Relaxed structures: TiC

Superlattices of TiC and TiN were built with (001) interfaces. Each has n planes of C and then n of N, and n was varied. Each stands free: its atoms and lattice relaxed, so the two kinds of layer share one in-plane lattice. The two pure crystals are given unstrained, in the same structure.

Ti2CN (P4/mmm), 1 + 1 superlattice, relaxed in PBEsol (our DFT code):
{"group": "P4/mmm", "cell": {"a": 3.002, "c": 4.247}, "sites": [["C", "1b", 0, 0, 0.5], ["N", "1c", 0.5, 0.5, 0], ["Ti", "1a", 0, 0, 0], ["Ti", "1d", 0.5, 0.5, 0.5]]}

Ti2CN (P4/mmm), 1 + 1 superlattice, relaxed in optB88-vdW (VASP):
{"group": "P4/mmm", "cell": {"a": 3.03, "c": 4.288}, "sites": [["C", "1b", 0, 0, 0.5], ["N", "1c", 0.5, 0.5, 0], ["Ti", "1a", 0, 0, 0], ["Ti", "1d", 0.5, 0.5, 0.5]]}

Ti2CN (P4/mmm), 1 + 1 superlattice, relaxed in r2SCAN (our DFT code):
{"group": "P4/mmm", "cell": {"a": 3.023, "c": 4.278}, "sites": [["C", "1b", 0, 0, 0.5], ["N", "1c", 0.5, 0.5, 0], ["Ti", "1a", 0, 0, 0], ["Ti", "1d", 0.5, 0.5, 0.5]]}

Ti2CN (P4/mmm), 1 + 1 superlattice, relaxed in PBE (CP2K):
{"group": "P4/mmm", "cell": {"a": 3.03, "c": 4.286}, "sites": [["C", "1b", 0, 0, 0.5], ["N", "1c", 0.5, 0.5, 0], ["Ti", "1a", 0, 0, 0], ["Ti", "1d", 0.5, 0.5, 0.5]]}

Ti2CN (P4/nmm), 2 + 2 superlattice, relaxed in PBEsol (our DFT code):
{"group": "P4/nmm", "origin": 2, "cell": {"a": 3.001, "c": 8.517}, "sites": [["C", "2c", 0.25, 0.25, 0.1277], ["N", "2c", 0.25, 0.25, 0.6226], ["Ti", "2c", 0.25, 0.25, 0.3706], ["Ti", "2c", 0.25, 0.25, 0.8758]]}

Ti2CN (P4/nmm), 2 + 2 superlattice, relaxed in r2SCAN (our DFT code):
{"group": "P4/nmm", "origin": 2, "cell": {"a": 3.023, "c": 8.58}, "sites": [["C", "2c", 0.25, 0.25, 0.1282], ["N", "2c", 0.25, 0.25, 0.6224], ["Ti", "2c", 0.25, 0.25, 0.3694], ["Ti", "2c", 0.25, 0.25, 0.8765]]}
